Computed properties of Nb6RhPt (Pm-3)

This crystal was modelled from Nb3Pt (Pm-3n) by replacing 50% of the Pt by Rh in an ordered pattern.

VASP relaxed the cell in r2SCAN, with PBE PAW potentials (Nb_sv, Rh_pv, Pt), a 450 eV cutoff, Gaussian smearing of 0.1 eV. A copy was also relaxed with the hybrid HSE06 (VASP).

Computing times, on virtual CPUs of a shared Intel Xeon server
Method | k-points | One run
r2SCAN (VASP) | 7×7×7 | 3.1 min on 1 CPU
LAK (VASP) | 7×7×7 | 2.4 min on 2 CPUs
HSE06 (VASP) | 6×6×6 | 13 min on 16 CPUs
One run is the wall time to compute the 8-atom cell from scratch, at fixed geometry with those k-points, plus any analysis of its bands, orbitals and charges, which differs between methods. HSE06 (VASP) takes its exact exchange from every second k-point along each axis.

The thermal expansion is from quasi-harmonic theory to first order, for the perfect crystal. Against 74 measured crystals, r2SCAN's mean coefficient was typically 10% off, and one time in ten 30% or more. PBEsol's was no worse, at 9% and 21%. The phonons were computed in supercells, with k-meshes of their own and a smearing of 0.3 eV. The learned potential's expansion is only a rough guide: typically 10% off PBEsol's, and at times a third or more. A metal's electrons add a small part, which the learned potential leaves out. The heat capacity is that of harmonic phonons and any free electrons at the static lattice, with the work of expansion. Against 65 measured crystals, the heat capacity in r2SCAN or PBEsol was typically 1.5% off, and one time in ten 5% or more. HSE06 tends to make a metal's bands too wide and its moments too large, so a GGA is often nearer to measurement.

The crystal is cubic (Pm-3). Its primitive cell in POSCAR format:
Nb6RhPt
1.0
5.1572 0 0
0 5.1572 0
0 0 5.1572
Nb Rh Pt
6 1 1
Direct
0.2489 0 0.5
0.7511 0 0.5
0.5 0.7511 0
0.5 0.2489 0
0 0.5 0.7511
0 0.5 0.2489
0 0 0
0.5 0.5 0.5

Property | Method and value
Formation energy (eV/atom) | r2SCAN gives −0.396, HSE06 gives −0.464
Volume per atom (Å³) | r2SCAN gives 17.15, HSE06 gives 16.89
Mean linear thermal expansion coefficient at 300 K (10⁻⁶/K) | r2SCAN gives 6.03
Heat capacity at constant pressure at 300 K (J/(K·mol of atoms)) | r2SCAN gives 24.6

It has no band gap in r2SCAN, and the states at the Fermi level are mainly Nb d. It has none in HSE06 either.

At 0 K, r2SCAN finds no imaginary vibration at the zone centre. Its r2SCAN energy of mixing from Nb3Pt and Nb3Rh in the Pm-3n structure is −4 meV/atom.